Relaxed structures: FeNiO2

The Fe and Ni atoms of FeNiO2 were arranged in different patterns on the sites that they share. All patterns used one cell of 16 atoms with 8 of these sites, and the atoms and the lattice relaxed.

FeNiO2 (R-3m), spin-polarized, relaxed in PBE (VASP):
{"group": "R-3m", "cell": {"a": 2.982, "c": 14.782}, "sites": [["Fe", "3b", 0, 0, 0.5], ["Ni", "3a", 0, 0, 0], ["O", "6c", 0, 0, 0.2497]]}

FeNiO2 (P4/mmm), spin-polarized, relaxed in PBE (VASP):
{"group": "P4/mmm", "cell": {"a": 3.033, "c": 4.183}, "sites": [["Fe", "1a", 0, 0, 0], ["Ni", "1d", 0.5, 0.5, 0.5], ["O", "1b", 0, 0, 0.5], ["O", "1c", 0.5, 0.5, 0]]}
